Relaxed structures: CoNiCu

Films of CoNiCu with (010) faces were cut to different thicknesses. Each has the bulk's composition, and bare surfaces. Indices refer to the conventional cell of the ordered crystal (Imm2). The in-plane lattice was held at the bulk's, and all atoms relaxed.

CoNiCu (Imm2), spin-polarized, relaxed in PBE (Quantum ESPRESSO):
{"group": "Imm2", "cell": {"a": 2.499, "b": 3.578, "c": 7.528}, "sites": [["Co", "2a", 0, 0, 0.6695], ["Cu", "2a", 0, 0, 0.0001], ["Ni", "2a", 0, 0, 0.3304]]}

The (010) surface of CoNiCu (Imm2), 3.6 Å film, spin-polarized, relaxed in PBE (Quantum ESPRESSO):
6
Lattice="7.5279 0 0 0 2.4986 0 0 0 14.7913" pbc="T T F"
Cu 3.774 1.249 6.337
Ni 1.185 1.249 6.643
Co 6.333 1.249 6.653
Co 2.569 0 8.138
Ni 4.949 0 8.148
Cu 0.01 0 8.454

The (010) surface of CoNiCu (Imm2), 5.4 Å film, spin-polarized, relaxed in PBE (Quantum ESPRESSO):
9
Lattice="7.5279 0 0 0 2.4986 0 0 0 16.5827" pbc="T T F"
Cu 3.77 1.249 6.481
Co 6.291 1.249 6.539
Ni 1.234 1.249 6.585
Co 2.507 0 8.291
Ni 5.027 0 8.291
Cu 7.515 0 8.291
Ni 1.234 1.249 9.998
Co 6.291 1.249 10.044
Cu 3.77 1.249 10.101

The (010) surface of CoNiCu (Imm2), 7.2 Å film, spin-polarized, relaxed in PBE (Quantum ESPRESSO):
12
Lattice="7.5279 0 0 0 2.4986 0 0 0 18.374" pbc="T T F"
Cu 3.777 1.249 6.475
Ni 1.198 1.249 6.594
Co 6.317 1.249 6.56
Co 2.484 0 8.228
Ni 5.052 0 8.254
Cu 7.52 0 8.359
Cu 3.756 1.249 10.015
Ni 1.288 1.249 10.12
Co 6.248 1.249 10.146
Co 2.553 0 11.814
Ni 4.962 0 11.78
Cu 0.013 0 11.899

The (010) surface of CoNiCu (Imm2), 9.0 Å film, spin-polarized, relaxed in PBE (Quantum ESPRESSO):
15
Lattice="7.5279 0 0 0 2.4986 0 0 0 20.1653" pbc="T T F"
Cu 3.773 1.249 6.457
Ni 1.21 1.249 6.607
Co 6.312 1.249 6.566
Co 2.507 0 8.239
Ni 5.024 0 8.256
Cu 7.522 0 8.355
Ni 1.319 1.249 10.083
Cu 3.759 1.249 10.083
Co 6.212 1.249 10.083
Cu 7.522 0 11.811
Co 2.507 0 11.926
Ni 5.024 0 11.909
Ni 1.21 1.249 13.559
Co 6.312 1.249 13.6
Cu 3.773 1.249 13.708
